Relaxed structures: AuAg2In

In AuAg2In, a fraction x of the Ag atoms was replaced by Ni. Every composition used one cell of 8 atoms with 4 of these sites, and the atoms and the lattice relaxed.

AuAg2In (F222), relaxed in PBEsol (our DFT code):
{"group": "F222", "cell": {"a": 5.829, "b": 5.846, "c": 8.34}, "sites": [["Ag", "4a", 0, 0, 0], ["Ag", "4c", 0.25, 0.25, 0.25], ["Au", "4b", 0, 0, 0.5], ["In", "4d", 0.25, 0.25, 0.75]]}

AuAg2In (F222), relaxed in r2SCAN (our DFT code):
{"group": "F222", "cell": {"a": 5.937, "b": 5.948, "c": 8.311}, "sites": [["Ag", "4a", 0, 0, 0], ["Ag", "4d", 0.25, 0.25, 0.75], ["Au", "4b", 0, 0, 0.5], ["In", "4c", 0.25, 0.25, 0.25]]}

AuAg2In (F222), relaxed in HSE06 (our DFT code):
{"group": "F222", "cell": {"a": 6.055, "b": 6.08, "c": 8.067}, "sites": [["Ag", "4a", 0, 0, 0], ["Ag", "4c", 0.25, 0.25, 0.25], ["Au", "4b", 0, 0, 0.5], ["In", "4d", 0.25, 0.25, 0.75]]}

AuAg2In (F222), relaxed in HISS (our DFT code) (doubtful: it relaxed to a cell whose proportions differ from the given one's by over 8%):
{"group": "F222", "cell": {"a": 6.06, "b": 6.069, "c": 8.017}, "sites": [["Ag", "4a", 0, 0, 0], ["Ag", "4c", 0.25, 0.25, 0.25], ["Au", "4b", 0, 0, 0.5], ["In", "4d", 0.25, 0.25, 0.75]]}

AuAg2In (F222), relaxed in vdW-DF-cx (SIESTA):
{"group": "F222", "cell": {"a": 5.891, "b": 5.896, "c": 8.273}, "sites": [["Ag", "4a", 0, 0, 0], ["Ag", "4c", 0.25, 0.25, 0.25], ["Au", "4b", 0, 0, 0.5], ["In", "4d", 0.25, 0.25, 0.75]]}

Au2NiAg3In2 (C222), relaxed in r2SCAN (our DFT code):
{"group": "C222", "cell": {"a": 5.911, "b": 7.854, "c": 5.977}, "sites": [["Ag", "2c", 0, 0.5, 0.5], ["Ag", "4k", 0.25, 0.25, 0.7498], ["Au", "2b", 0, 0.5, 0], ["Au", "2d", 0, 0, 0.5], ["In", "4k", 0.25, 0.25, 0.2325], ["Ni", "2a", 0, 0, 0]]}

Au2NiAg3In2 (C222), relaxed in vdW-DF-cx (SIESTA):
{"group": "C222", "cell": {"a": 5.901, "b": 7.772, "c": 5.956}, "sites": [["Ag", "2c", 0, 0.5, 0.5], ["Ag", "4k", 0.25, 0.25, 0.7509], ["Au", "2b", 0, 0.5, 0], ["Au", "2d", 0, 0, 0.5], ["In", "4k", 0.25, 0.25, 0.2351], ["Ni", "2a", 0, 0, 0]]}

AuNiAgIn (F222), relaxed in PBEsol (our DFT code):
{"group": "F222", "cell": {"a": 5.603, "b": 5.63, "c": 8.106}, "sites": [["Ag", "4a", 0, 0, 0], ["Au", "4b", 0, 0, 0.5], ["In", "4c", 0.25, 0.25, 0.25], ["Ni", "4d", 0.25, 0.25, 0.75]]}

AuNiAgIn (F222), relaxed in r2SCAN (our DFT code):
{"group": "F222", "cell": {"a": 5.643, "b": 5.677, "c": 8.169}, "sites": [["Ag", "4a", 0, 0, 0], ["Au", "4b", 0, 0, 0.5], ["In", "4c", 0.25, 0.25, 0.25], ["Ni", "4d", 0.25, 0.25, 0.75]]}

AuNiAgIn (F222), relaxed in HSE06 (our DFT code):
{"group": "F222", "cell": {"a": 5.612, "b": 5.619, "c": 8.36}, "sites": [["Ag", "4a", 0, 0, 0], ["Au", "4b", 0, 0, 0.5], ["In", "4d", 0.25, 0.25, 0.75], ["Ni", "4c", 0.25, 0.25, 0.25]]}

AuNiAgIn (F222), relaxed in HISS (our DFT code):
{"group": "F222", "cell": {"a": 5.565, "b": 5.574, "c": 8.426}, "sites": [["Ag", "4a", 0, 0, 0], ["Au", "4b", 0, 0, 0.5], ["In", "4d", 0.25, 0.25, 0.75], ["Ni", "4c", 0.25, 0.25, 0.25]]}

AuNiAgIn (F222), relaxed in vdW-DF-cx (SIESTA):
{"group": "F222", "cell": {"a": 5.691, "b": 5.703, "c": 7.966}, "sites": [["Ag", "4a", 0, 0, 0], ["Au", "4b", 0, 0, 0.5], ["In", "4c", 0.25, 0.25, 0.25], ["Ni", "4d", 0.25, 0.25, 0.75]]}

Au2Ni3AgIn2 (C222), relaxed in r2SCAN (our DFT code):
{"group": "C222", "cell": {"a": 5.549, "b": 7.976, "c": 5.574}, "sites": [["Ag", "2c", 0, 0.5, 0.5], ["Au", "2b", 0, 0.5, 0], ["Au", "2d", 0, 0, 0.5], ["In", "4k", 0.25, 0.25, 0.2335], ["Ni", "2a", 0, 0, 0], ["Ni", "4k", 0.25, 0.25, 0.7498]]}

Au2Ni3AgIn2 (C222), relaxed in vdW-DF-cx (SIESTA):
{"group": "C222", "cell": {"a": 5.557, "b": 7.888, "c": 5.58}, "sites": [["Ag", "2c", 0, 0.5, 0.5], ["Au", "2b", 0, 0.5, 0], ["Au", "2d", 0, 0, 0.5], ["In", "4k", 0.25, 0.25, 0.2353], ["Ni", "2a", 0, 0, 0], ["Ni", "4k", 0.25, 0.25, 0.7517]]}

AuNi2In (F222), relaxed in PBEsol (our DFT code):
{"group": "F222", "cell": {"a": 5.393, "b": 5.396, "c": 7.822}, "sites": [["Au", "4b", 0, 0, 0.5], ["In", "4d", 0.25, 0.25, 0.75], ["Ni", "4a", 0, 0, 0], ["Ni", "4c", 0.25, 0.25, 0.25]]}

AuNi2In (F222), relaxed in r2SCAN (our DFT code):
{"group": "F222", "cell": {"a": 5.424, "b": 5.427, "c": 7.856}, "sites": [["Au", "4b", 0, 0, 0.5], ["In", "4d", 0.25, 0.25, 0.75], ["Ni", "4a", 0, 0, 0], ["Ni", "4c", 0.25, 0.25, 0.25]]}

AuNi2In (F222), relaxed in HSE06 (our DFT code):
{"group": "F222", "cell": {"a": 5.425, "b": 5.431, "c": 7.862}, "sites": [["Au", "4b", 0, 0, 0.5], ["In", "4c", 0.25, 0.25, 0.25], ["Ni", "4a", 0, 0, 0], ["Ni", "4d", 0.25, 0.25, 0.75]]}

AuNi2In (F222), relaxed in vdW-DF-cx (SIESTA):
{"group": "F222", "cell": {"a": 5.419, "b": 5.428, "c": 7.819}, "sites": [["Au", "4b", 0, 0, 0.5], ["In", "4d", 0.25, 0.25, 0.75], ["Ni", "4a", 0, 0, 0], ["Ni", "4c", 0.25, 0.25, 0.25]]}
